Relaxed structures: NaScS2

A uniaxial stress strained NaScS2 along [11-20]. Positive strain is tensile. Indices refer to the conventional cell of the ordered crystal (R-3m). On the cubic axes of the simpler crystal in which Na and Sc aren't told apart, [11-20] is of the type <110>. The atoms and the rest of the lattice relaxed, so that the only stress is the imposed one.

NaScS2 (R-3m), relaxed in optPBE-vdW (VASP):
{"group": "R-3m", "cell": {"a": 3.776, "c": 19.776}, "sites": [["Na", "3b", 0, 0, 0.5], ["S", "6c", 0, 0, 0.2606], ["Sc", "3a", 0, 0, 0]]}

NaScS2 (R-3m), -3% uniaxial strain along [11-20], relaxed in PBEsol (VASP):
{"group": "C2/m", "cell": {"a": 6.49, "b": 3.611, "c": 6.927, "beta": 107.58}, "sites": [["Na", "2d", 0, 0.5, 0.5], ["S", "4i", 0.2389, 0.5, 0.2176], ["Sc", "2a", 0, 0, 0]]}

NaScS2 (R-3m), -3% uniaxial strain along [11-20], relaxed in optPBE-vdW (VASP):
{"group": "C2/m", "cell": {"a": 6.582, "b": 3.663, "c": 6.978, "beta": 107.79}, "sites": [["Na", "2d", 0, 0.5, 0.5], ["S", "4i", 0.2393, 0.5, 0.2189], ["Sc", "2a", 0, 0, 0]]}

NaScS2 (R-3m), -1.5% uniaxial strain along [11-20], relaxed in PBEsol (VASP):
{"group": "C2/m", "cell": {"a": 6.469, "b": 3.667, "c": 6.91, "beta": 107.89}, "sites": [["Na", "2d", 0, 0.5, 0.5], ["S", "4i", 0.239, 0.5, 0.2172], ["Sc", "2a", 0, 0, 0]]}

NaScS2 (R-3m), -1.5% uniaxial strain along [11-20], relaxed in optPBE-vdW (VASP):
{"group": "C2/m", "cell": {"a": 6.561, "b": 3.72, "c": 6.96, "beta": 108.06}, "sites": [["Na", "2d", 0, 0.5, 0.5], ["S", "4i", 0.2394, 0.5, 0.2186], ["Sc", "2a", 0, 0, 0]]}

NaScS2 (R-3m), +1.5% uniaxial strain along [11-20], relaxed in PBEsol (VASP):
{"group": "C2/m", "cell": {"a": 6.427, "b": 3.779, "c": 6.876, "beta": 108.42}, "sites": [["Na", "2d", 0, 0.5, 0.5], ["S", "4i", 0.2389, 0.5, 0.2165], ["Sc", "2a", 0, 0, 0]]}

NaScS2 (R-3m), +1.5% uniaxial strain along [11-20], relaxed in optPBE-vdW (VASP):
{"group": "C2/m", "cell": {"a": 6.519, "b": 3.833, "c": 6.926, "beta": 108.52}, "sites": [["Na", "2d", 0, 0.5, 0.5], ["S", "4i", 0.2394, 0.5, 0.2179], ["Sc", "2a", 0, 0, 0]]}

NaScS2 (R-3m), +3% uniaxial strain along [11-20], relaxed in PBEsol (VASP):
{"group": "C2/m", "cell": {"a": 6.405, "b": 3.834, "c": 6.86, "beta": 108.65}, "sites": [["Na", "2d", 0, 0.5, 0.5], ["S", "4i", 0.2388, 0.5, 0.2161], ["Sc", "2a", 0, 0, 0]]}

NaScS2 (R-3m), +3% uniaxial strain along [11-20], relaxed in optPBE-vdW (VASP):
{"group": "C2/m", "cell": {"a": 6.498, "b": 3.89, "c": 6.908, "beta": 108.7}, "sites": [["Na", "2d", 0, 0.5, 0.5], ["S", "4i", 0.2394, 0.5, 0.2176], ["Sc", "2a", 0, 0, 0]]}

NaScS2 (R-3m), +3% uniaxial strain along [11-20], other dimensions held, relaxed in PBEsol (VASP):
{"group": "C2/m", "cell": {"a": 6.448, "b": 3.834, "c": 6.893, "beta": 108.17}, "sites": [["Na", "2d", 0, 0.5, 0.5], ["S", "4i", 0.2373, 0.5, 0.2145], ["Sc", "2a", 0, 0, 0]]}

NaScS2 (R-3m), +3% uniaxial strain along [11-20], other dimensions held, relaxed in optPBE-vdW (VASP):
{"group": "C2/m", "cell": {"a": 6.541, "b": 3.89, "c": 6.943, "beta": 108.3}, "sites": [["Na", "2d", 0, 0.5, 0.5], ["S", "4i", 0.2381, 0.5, 0.2162], ["Sc", "2a", 0, 0, 0]]}
